Relaxed structures: InGa2AlO6

In InGa2AlO6, every O atom was replaced by S or Se. Each began in the structure of InGa2AlO6, and the atoms and the lattice relaxed within its symmetry.

InGa2AlO6 (Cm), relaxed in PBEsol (VASP):
{"group": "Cm", "cell": {"a": 12.22, "b": 3.093, "c": 6.057, "beta": 104.22}, "sites": [["Al", "2a", 0.4052, 0.5, 0.2004], ["Ga", "2a", 0.1592, 0.5, 0.3233], ["Ga", "2a", 0.3404, 0, 0.6801], ["In", "2a", 0.1004, 0, 0.8109], ["O", "2a", 0.1731, 0, 0.1414], ["O", "2a", 0.1773, 0, 0.5499], ["O", "2a", 0.331, 0.5, 0.4308], ["O", "2a", 0.3313, 0.5, 0.896], ["O", "2a", 0.4872, 0, 0.2393], ["O", "2a", 0.4949, 0, 0.7279]]}

InGa2AlS6 (Cm), relaxed in PBEsol (VASP):
{"group": "Cm", "cell": {"a": 15.282, "b": 3.683, "c": 7.168, "beta": 101.73}, "sites": [["Al", "2a", 0.4115, 0.5, 0.2001], ["Ga", "2a", 0.1679, 0.5, 0.3349], ["Ga", "2a", 0.3359, 0, 0.6999], ["In", "2a", 0.0813, 0, 0.8327], ["S", "2a", 0.1743, 0, 0.5704], ["S", "2a", 0.1882, 0, 0.1304], ["S", "2a", 0.3193, 0.5, 0.904], ["S", "2a", 0.3322, 0.5, 0.4403], ["S", "2a", 0.4896, 0, 0.6833], ["S", "2a", 0.4998, 0, 0.204]]}

InGa2AlSe6 (Cm), relaxed in PBEsol (VASP):
{"group": "Cm", "cell": {"a": 15.999, "b": 3.886, "c": 7.589, "beta": 101.95}, "sites": [["Al", "2a", 0.4116, 0.5, 0.2001], ["Ga", "2a", 0.1687, 0.5, 0.3358], ["Ga", "2a", 0.3357, 0, 0.7072], ["In", "2a", 0.0812, 0, 0.8348], ["Se", "2a", 0.0013, 0.5, 0.1924], ["Se", "2a", 0.1734, 0, 0.5704], ["Se", "2a", 0.1915, 0, 0.131], ["Se", "2a", 0.3133, 0.5, 0.9066], ["Se", "2a", 0.3341, 0.5, 0.4439], ["Se", "2a", 0.4893, 0, 0.6778]]}
